Relaxed structures: Hg5Se2Te3

Films of Hg5Se2Te3 with (11-20) faces were cut to different thicknesses. Each has the bulk's composition, and bare surfaces. Indices refer to the conventional cell of the ordered crystal (R3m). On the cubic axes of the simpler crystal in which Se and Te aren't told apart, (11-20) is of the type {110}. The in-plane lattice was held at the bulk's, and all atoms relaxed.

The (11-20) surface of Hg5Se2Te3 (R3m), 4.5 Å film, relaxed in PBEsol (Quantum ESPRESSO):
20
Lattice="18.5814 0.0018 0 -1.0949 7.7326 0 0 0 15.2538" pbc="T T F"
Te 15.412 3.275 6.145
Te 7.805 4.88 6.166
Te 0.171 6.485 6.181
Se 12.178 0.169 6.413
Se 4.549 1.776 6.412
Hg 17.87 4.047 7.204
Hg 14.539 0.899 7.289
Hg 6.914 2.497 7.278
Hg 10.271 5.55 7.259
Hg 2.642 7.16 7.262
Hg 10.819 1.684 7.995
Hg 3.189 3.294 7.992
Hg 13.992 4.765 7.965
Hg 6.366 6.363 7.976
Hg 18.418 0.181 8.05
Se 11.63 4.035 8.841
Se 4.002 5.642 8.842
Te 8.352 1.013 9.088
Te 0.718 2.619 9.072
Te 14.864 7.142 9.109

The (11-20) surface of Hg5Se2Te3 (R3m), 6.8 Å film, relaxed in PBEsol (Quantum ESPRESSO):
30
Lattice="18.5814 0.0018 0 -1.0949 7.7326 0 0 0 17.5076" pbc="T T F"
Te 15.19 3.502 6.228
Te 7.664 5.074 6.246
Te 0.099 6.627 6.243
Se 12.029 0.299 6.45
Se 4.396 1.882 6.45
Hg 17.794 4.098 6.933
Hg 14.487 0.945 6.985
Hg 6.846 2.551 6.969
Hg 10.257 5.585 7.082
Hg 2.686 7.154 7.083
Te 8.338 1.029 8.754
Hg 11.176 1.314 8.754
Te 0.7 2.605 8.754
Hg 3.541 2.9 8.754
Se 11.59 4.046 8.754
Hg 14.301 4.373 8.754
Se 4.018 5.62 8.754
Hg 6.727 5.953 8.754
Te 14.908 7.17 8.754
Hg -0.816 7.505 8.754
Hg 10.257 5.585 10.425
Hg 2.686 7.154 10.425
Hg 14.487 0.945 10.522
Hg 6.846 2.551 10.539
Hg 17.794 4.098 10.574
Se 12.029 0.299 11.058
Se 4.396 1.882 11.058
Te 15.19 3.502 11.28
Te 7.664 5.074 11.262
Te 0.099 6.627 11.265

The (11-20) surface of Hg5Se2Te3 (R3m), 9.0 Å film, relaxed in PBEsol (Quantum ESPRESSO):
40
Lattice="18.5814 0.0018 0 -1.0949 7.7326 0 0 0 19.7613" pbc="T T F"
Te 15.307 3.379 6.099
Te 7.765 4.955 6.149
Te 0.167 6.546 6.15
Se 12.065 0.228 6.468
Se 4.479 1.814 6.464
Hg 17.818 4.088 7.067
Hg 14.475 0.96 7.165
Hg 6.886 2.541 7.177
Hg 10.229 5.569 7.288
Hg 2.629 7.159 7.284
Hg 14.115 4.59 8.282
Hg 6.493 6.162 8.287
Hg -1.079 7.715 8.328
Hg 10.986 1.581 8.405
Hg 3.374 3.182 8.374
Te 8.292 1.052 9.017
Te 0.667 2.654 8.952
Se 11.582 4.115 8.96
Se 3.963 5.705 8.966
Te 14.814 7.217 8.992
Te 7.744 4.918 10.745
Se 12.13 0.249 10.801
Se 4.511 1.838 10.795
Te 15.361 3.35 10.769
Te 0.119 6.52 10.809
Hg -0.532 3.849 11.433
Hg 10.439 5.447 11.357
Hg 2.827 7.048 11.387
Hg 14.662 0.723 11.479
Hg 7.041 2.296 11.474
Hg 10.777 1.702 12.473
Hg 3.176 3.293 12.477
Hg 13.928 4.826 12.597
Hg 6.338 6.408 12.584
Hg 18.366 0.221 12.694
Se 11.517 4.095 13.294
Se 3.931 5.68 13.297
Te 8.313 1.088 13.612
Te 0.715 2.68 13.611
Te 14.759 7.246 13.662
